Fe3Mn2Si3 (Ibam)

The starting structure is that of Cr3V2Si3 (Ibam), with V replaced by Mn, and Cr replaced by Fe.

Method
VASP relaxed the atoms and the lattice in PBE, with PBE PAW potentials (Si, Mn_pv, Fe_pv), a 520 eV cutoff, Gaussian smearing of 0.1 eV and 6×6×6 k-points along the computed cell's own vectors. The spins are collinear and spin–orbit coupling is left out, so no moment has an orbital part. An atom's moment is the part within a sphere round it, so the atoms' moments needn't add up to the cell's. In a test, such moments on V to Ni lay typically 0.2 to 0.4 μB from measured ordered moments. In a test, a search of spin orders like the one below ended with antiparallel spins for three in four known antiferromagnets, and with parallel ones for seven in eight ferromagnets.

Computing times, on virtual CPUs of a shared server
Method | k-points | Work | Runs | Total CPU time
PBE (VASP) | 6×6×6 | 1 cell of 16 atoms, relaxed | 4 | 14 h
A total includes any relaxation, mostly from another method's geometry, and further runs for band edges, spin states, other properties or references, whose cells and meshes can differ.

The PBE formation energy is against the pure elements, each relaxed by the same method, and has no fitted corrections. In a test on known compounds, such values lay typically 0.05 eV per atom from measured enthalpies, and over 0.18 in one case of ten. It doesn't show whether the crystal is stable against other compounds.

Structure
The crystal is orthorhombic, Ibam (No. 72), with a = 8.905 Å, b = 8.989 Å, c = 4.630 Å. These and the sites are of the conventional cell, and the computed one has 16 atoms.

Element | Site | Position | Spin moment in PBE (μB)
Si | 4a | 0, 0, 1/4 | −0.09
Si | 8j | 0.3370, 0.1629, 0 | −0.10
Mn | 8j | 0.2776, 0.4204, 0 | 2.10
Fe | 8j | 0.0767, 0.2194, 0 | 1.82
Fe | 4b | 0, 1/2, 1/4 | 1.95

Results
Property | Method and value
Net spin moment of the 16-atom cell | PBE gives 18.57 μB
Formation energy | PBE gives −0.360 eV/atom
Volume | PBE gives 11.58 Å³ per atom

In PBE the state given has parallel spins, and no gap or one of under 0.1 eV. Its spins started with sizes of 4 μB on Mn and 3 μB on Fe. The crystal was first relaxed from a start with parallel spins, and two other patterns of signs were then tried at that geometry. The first state is the one given. The nearest other had antiparallel spins that cancel, and lay 116 meV per atom of Fe or Mn above it. An order that wasn't tried may lie lower. The relaxation kept the symmetry of the atoms and their starting spins. Any distortions of under 0.02 Å were then averaged out.